Relaxed structures: Pt2GeSi

Films of Pt2GeSi with (010) faces were cut to different thicknesses. Each has the bulk's composition, and bare surfaces. Indices refer to the conventional cell of the ordered crystal (Pmc21). The in-plane lattice was held at the bulk's, and all atoms relaxed.

The (010) surface of Pt2GeSi (Pmc21), 12.1 Å film, relaxed in PBEsol (Quantum ESPRESSO):
16
Lattice="5.65 0 0 0 3.6509 0 0 0 24.2514" pbc="T T F"
Pt 5.547 1.825 6.84
Ge 3.836 0 6.863
Si 1.932 1.825 7.978
Pt 5.599 0 8.897
Pt 2.798 0 9.36
Si 4.612 1.825 10.09
Ge 1.056 0 11.144
Pt 2.87 1.825 11.712
Pt 0.045 1.825 12.54
Ge 3.881 0 13.107
Si 1.787 1.825 14.161
Pt 5.623 0 14.891
Pt 2.774 0 15.354
Si 4.757 1.825 16.273
Ge 1.011 0 17.389
Pt 2.722 1.825 17.411

The (010) surface of Pt2GeSi (Pmc21), 18.1 Å film, relaxed in PBEsol (Quantum ESPRESSO):
24
Lattice="5.65 0 0 0 3.6509 0 0 0 30.2815" pbc="T T F"
Ge 3.815 0 6.869
Pt 5.541 1.825 6.856
Si 1.935 1.825 7.975
Pt 5.585 0 8.905
Pt 2.786 0 9.374
Si 4.6 1.825 10.094
Ge 1.041 0 11.146
Pt 2.859 1.825 11.721
Pt 0.05 1.825 12.553
Ge 3.877 0 13.088
Si 1.814 1.825 14.153
Pt 5.648 0 14.85
Pt 2.823 0 15.432
Si 4.639 1.825 16.128
Ge 1.052 0 17.193
Pt 2.875 1.825 17.728
Pt 0.034 1.825 18.56
Ge 3.866 0 19.135
Si 1.775 1.825 20.188
Pt 5.611 0 20.907
Pt 2.76 0 21.377
Si 4.76 1.825 22.306
Ge 0.99 0 23.412
Pt 2.716 1.825 23.425
